Relaxed structures: WRuGe2

Films of WRuGe2 with (110) faces were cut to different thicknesses. Each has the bulk's composition, and bare surfaces. The in-plane lattice was held at the bulk's, and all atoms relaxed.

WRuGe2 (Fm-3m), relaxed in r2SCAN+D3(BJ)-ATM:
{"group": "Fm-3m", "cell": {"a": 6.117}, "sites": [["Ge", "8c", 0.25, 0.25, 0.25], ["Ru", "4b", 0, 0, 0.5], ["W", "4a", 0, 0, 0]]}

The (110) surface of WRuGe2 (Fm-3m), 4.3 Å film, relaxed in r2SCAN:
8
Lattice="4.3364 0 0 0 6.1326 0 0 0 15.1608" pbc="T T F"
Ge 0 1.565 6.163
Ge 0 4.568 6.163
W 2.168 3.066 6.835
Ru 2.168 0 6.894
W 0 0 8.325
Ru 0 3.066 8.267
Ge 2.168 1.502 8.998
Ge 2.168 4.631 8.998

The (110) surface of WRuGe2 (Fm-3m), 4.3 Å film, relaxed in PBEsol:
8
Lattice="4.3217 0 0 0 6.1118 0 0 0 15.1608" pbc="T T F"
Ge 0 1.543 6.169
Ge 0 4.569 6.169
W 2.161 3.056 6.827
Ru 2.161 0 6.898
W 0 0 8.334
Ru 0 3.056 8.263
Ge 2.161 1.513 8.992
Ge 2.161 4.599 8.992

The (110) surface of WRuGe2 (Fm-3m), 4.3 Å film, relaxed in r2SCAN+D3(BJ)-ATM:
8
Lattice="4.3252 0 0 0 6.1167 0 0 0 15.1608" pbc="T T F"
Ge 0 1.557 6.162
Ge 0 4.56 6.162
W 2.163 3.058 6.831
Ru 2.163 0 6.895
W 0 0 8.33
Ru 0 3.058 8.266
Ge 2.163 1.502 8.999
Ge 2.163 4.615 8.999

The (110) surface of WRuGe2 (Fm-3m), 6.5 Å film, relaxed in r2SCAN:
12
Lattice="4.3364 0 0 0 6.1326 0 0 0 17.3216" pbc="T T F"
Ge 0 1.548 6.364
Ge 0 4.585 6.364
W 2.168 3.066 6.532
Ru 2.168 0 6.827
W 0 0 8.661
Ge 2.168 1.671 8.661
Ru 0 3.066 8.661
Ge 2.168 4.462 8.661
Ru 2.168 0 10.495
W 2.168 3.066 10.789
Ge 0 1.548 10.957
Ge 0 4.585 10.957

The (110) surface of WRuGe2 (Fm-3m), 6.5 Å film, relaxed in PBEsol:
12
Lattice="4.3217 0 0 0 6.1118 0 0 0 17.3216" pbc="T T F"
Ge 0 1.529 6.361
Ge 0 4.582 6.361
W 2.161 3.056 6.541
Ru 2.161 0 6.813
W 0 0 8.661
Ge 2.161 1.65 8.661
Ru 0 3.056 8.661
Ge 2.161 4.462 8.661
Ru 2.161 0 10.508
W 2.161 3.056 10.78
Ge 0 1.529 10.961
Ge 0 4.582 10.961

The (110) surface of WRuGe2 (Fm-3m), 6.5 Å film, relaxed in r2SCAN+D3(BJ)-ATM:
12
Lattice="4.3252 0 0 0 6.1167 0 0 0 17.3216" pbc="T T F"
Ge 0 1.539 6.363
Ge 0 4.578 6.363
W 2.163 3.058 6.533
Ru 2.163 0 6.825
W 0 0 8.661
Ge 2.163 1.665 8.661
Ru 0 3.058 8.661
Ge 2.163 4.452 8.661
Ru 2.163 0 10.497
W 2.163 3.058 10.788
Ge 0 1.539 10.959
Ge 0 4.578 10.959

The (110) surface of WRuGe2 (Fm-3m), 8.6 Å film, relaxed in r2SCAN:
16
Lattice="4.3364 0 0 0 6.1326 0 0 0 19.4825" pbc="T T F"
Ge 0 1.689 6.304
Ge 0 4.443 6.304
W 2.168 3.066 6.614
Ru 2.168 0 6.965
W 0 0 8.356
Ru 0 3.066 8.684
Ge 2.168 1.698 8.804
Ge 2.168 4.435 8.804
Ge 0 1.369 10.679
Ge 0 4.764 10.679
Ru 2.168 0 10.798
W 2.168 3.066 11.126
Ru 0 3.066 12.517
W 0 0 12.868
Ge 2.168 1.377 13.179
Ge 2.168 4.756 13.179

The (110) surface of WRuGe2 (Fm-3m), 8.6 Å film, relaxed in PBEsol:
16
Lattice="4.3217 0 0 0 6.1118 0 0 0 19.4825" pbc="T T F"
Ge 0 1.599 6.334
Ge 0 4.513 6.334
W 2.161 3.056 6.58
Ru 2.161 0 6.849
W 0 0 8.484
Ge 2.161 1.636 8.749
Ru 0 3.056 8.695
Ge 2.161 4.475 8.749
Ge 0 1.42 10.733
Ge 0 4.692 10.733
Ru 2.161 0 10.787
W 2.161 3.056 10.998
Ru 0 3.056 12.633
W 0 0 12.902
Ge 2.161 1.457 13.149
Ge 2.161 4.655 13.149

The (110) surface of WRuGe2 (Fm-3m), 8.6 Å film, relaxed in r2SCAN+D3(BJ)-ATM:
16
Lattice="4.3252 0 0 0 6.1167 0 0 0 19.4825" pbc="T T F"
Ge 0 1.667 6.315
Ge 0 4.45 6.315
W 2.163 3.058 6.607
Ru 2.163 0 6.95
W 0 0 8.385
Ru 0 3.058 8.685
Ge 2.163 1.686 8.797
Ge 2.163 4.431 8.797
Ge 0 1.372 10.685
Ge 0 4.744 10.685
Ru 2.163 0 10.797
W 2.163 3.058 11.098
Ru 0 3.058 12.532
W 0 0 12.875
Ge 2.163 1.392 13.168
Ge 2.163 4.725 13.168
